Relaxed structures: In3GaAs4

In In3GaAs4, every Ga atom was replaced by B or Al. Each began in the structure of In3GaAs4, and the atoms and the lattice relaxed within its symmetry.

In3GaAs4 (Cm), relaxed in PBEsol (Quantum ESPRESSO):
{"group": "Cm", "cell": {"a": 14.025, "b": 4.227, "c": 7.334, "beta": 99.97}, "sites": [["As", "2a", 0.01, 0, 0.004], ["As", "2a", 0.244, 0.5, 0.2337], ["As", "2a", 0.2489, 0, 0.7645], ["As", "2a", 0.4975, 0, 0.4992], ["Ga", "2a", 0.188, 0, 0.0619], ["In", "2a", 0.1876, 0.5, 0.562], ["In", "2a", 0.4347, 0.5, 0.3065], ["In", "2a", 0.4394, 0, 0.8181]]}

In3GaAs4 (Cm), relaxed in optB86b-vdW (VASP):
{"group": "Cm", "cell": {"a": 14.15, "b": 4.265, "c": 7.399, "beta": 99.96}, "sites": [["As", "2a", 0.0101, 0, 0.0038], ["As", "2a", 0.244, 0.5, 0.2336], ["As", "2a", 0.2488, 0, 0.7649], ["As", "2a", 0.4975, 0, 0.499], ["Ga", "2a", 0.1878, 0, 0.0621], ["In", "2a", 0.1876, 0.5, 0.5621], ["In", "2a", 0.4348, 0.5, 0.3065], ["In", "2a", 0.4394, 0, 0.818]]}

In3GaAs4 (Cm), relaxed in r2SCAN (GPAW):
{"group": "Cm", "cell": {"a": 14.055, "b": 4.239, "c": 7.349, "beta": 99.95}, "sites": [["As", "2a", 0.0098, 0, 0.0035], ["As", "2a", 0.2441, 0.5, 0.2342], ["As", "2a", 0.249, 0, 0.7646], ["As", "2a", 0.4974, 0, 0.4988], ["Ga", "2a", 0.1877, 0, 0.0619], ["In", "2a", 0.1874, 0.5, 0.5626], ["In", "2a", 0.4349, 0.5, 0.3066], ["In", "2a", 0.4396, 0, 0.8178]]}

In3BAs4 (Cm), relaxed in PBEsol (Quantum ESPRESSO):
{"group": "Cm", "cell": {"a": 13.515, "b": 4.048, "c": 7.106, "beta": 99.0}, "sites": [["As", "2a", 0.0316, 0, 0.01], ["As", "2a", 0.2342, 0.5, 0.2022], ["As", "2a", 0.246, 0, 0.798], ["As", "2a", 0.4919, 0, 0.4985], ["B", "2a", 0.1864, 0, 0.0546], ["In", "2a", 0.1875, 0.5, 0.5623], ["In", "2a", 0.4301, 0.5, 0.2923], ["In", "2a", 0.4423, 0, 0.832]]}

In3AlAs4 (Cm), relaxed in PBEsol (Quantum ESPRESSO):
{"group": "Cm", "cell": {"a": 14.018, "b": 4.232, "c": 7.323, "beta": 100.04}, "sites": [["Al", "2a", 0.1882, 0, 0.0626], ["As", "2a", 0.0102, 0, 0.0039], ["As", "2a", 0.2435, 0.5, 0.2329], ["As", "2a", 0.2488, 0, 0.7646], ["As", "2a", 0.4975, 0, 0.4988], ["In", "2a", 0.1877, 0.5, 0.5622], ["In", "2a", 0.4346, 0.5, 0.3066], ["In", "2a", 0.4395, 0, 0.8183]]}

In3AlAs4 (Cm), relaxed in optB86b-vdW (VASP):
{"group": "Cm", "cell": {"a": 14.141, "b": 4.263, "c": 7.387, "beta": 100.0}, "sites": [["Al", "2a", 0.1881, 0, 0.0625], ["As", "2a", 0.0107, 0, 0.0043], ["As", "2a", 0.2434, 0.5, 0.232], ["As", "2a", 0.2487, 0, 0.7654], ["As", "2a", 0.4975, 0, 0.4992], ["In", "2a", 0.1878, 0.5, 0.5618], ["In", "2a", 0.4345, 0.5, 0.3064], ["In", "2a", 0.4394, 0, 0.8184]]}
